Relaxed structures: Ga2AsSb

In Ga2AsSb, every Sb atom was replaced by P or Bi. Each began in the structure of Ga2AsSb, and the atoms and the lattice relaxed within its symmetry.

Ga2AsBi (P-4m2), relaxed in PBEsol (VASP):
{"group": "P-4m2", "cell": {"a": 4.232, "c": 6.02}, "sites": [["As", "1a", 0, 0, 0], ["Bi", "1c", 0.5, 0.5, 0.5], ["Ga", "2g", 0, 0.5, 0.2252]]}

Ga2AsBi (P-4m2), held on the lattice of Ga2AsSb, relaxed in PBEsol (VASP):
{"group": "P-4m2", "cell": {"a": 4.167, "c": 5.889}, "sites": [["As", "1a", 0, 0, 0], ["Bi", "1c", 0.5, 0.5, 0.5], ["Ga", "2g", 0, 0.5, 0.2246]]}
